Crystal record: TiTa3CN3 (P3m1)

This crystal was built from TiNb3CN3 (P3m1; itself made from NbN by substitution) by replacing Nb by Ta.

Method
Structure relaxed by r2SCAN in the program VASP. Also run on that structure: RPA@r2SCAN (VASP). Relaxed separately: PBEsol (Quantum ESPRESSO) and the machine-learned potential MACE-MPA-0.

Computing times, on virtual CPUs of a shared AMD EPYC server
Method | k-points | One run
r2SCAN (VASP) | 14×14×4 | not given
r2SCAN (GPAW) | 14×14×4 | 6.2 min on 8 CPUs
PBEsol (Quantum ESPRESSO) | 14×14×4 | not given
rSCAN (VASP) | 14×14×4 | not given
RPA@r2SCAN (VASP) | n/a | not given
MACE-MPA-0 | n/a | under 1 s on 1 CPU
One run is the wall time to compute the 8-atom cell from scratch, at fixed geometry with those k-points, plus any analysis of its bands, orbitals and charges, which differs between methods. The RPA's time for a cell covers about twenty starts of its program, on the primitive cell and several k-meshes, which count as one run.

A machine-learned potential finds that this structure, once disturbed, distorts and gains at least 6 meV per atom. The formation energy's elemental references include diamond-cubic C. The RPA's numerical error is about 5 meV per atom in a crystal with a clear gap and 15 in one without, or at times three times that, so it doesn't resolve smaller differences. The density of states is a broadened average over interpolated bands, and can be 20% or more from the value at the Fermi level itself.

Structure
The crystal is trigonal, P3m1 (No. 156), with a = 3.040 Å, c = 10.703 Å. Its sites are C 1a (0, 0, 0.0070); N 1a (0, 0, 0.4966), 1c (2/3, 1/3, 0.2502), 1b (1/3, 2/3, 0.7499); Ti 1b (1/3, 2/3, 0.1139); Ta 1c (2/3, 1/3, 0.8888), 1b (1/3, 2/3, 0.3732), 1c (2/3, 1/3, 0.6203).

Properties
Property | Method and value
Formation energy (eV/atom) | r2SCAN gives −1.114, PBEsol gives −1.143, RPA@r2SCAN gives −1.028, MACE-MPA-0 gives −1.029
Volume per atom (Å³) | r2SCAN gives 10.71, PBEsol gives 10.49, MACE-MPA-0 gives 10.62
Bulk modulus (GPa) | MACE-MPA-0 gives 307
Density of states at E_F (states/eV per atom) | r2SCAN gives 0.40, PBEsol gives 0.41

It has no band gap in r2SCAN, and the states at the Fermi level are mainly Ta d.

Stability
At 0 K, MACE-MPA-0 finds it unstable, with imaginary vibration in a supercell of 32 atoms (down to 101i cm⁻¹).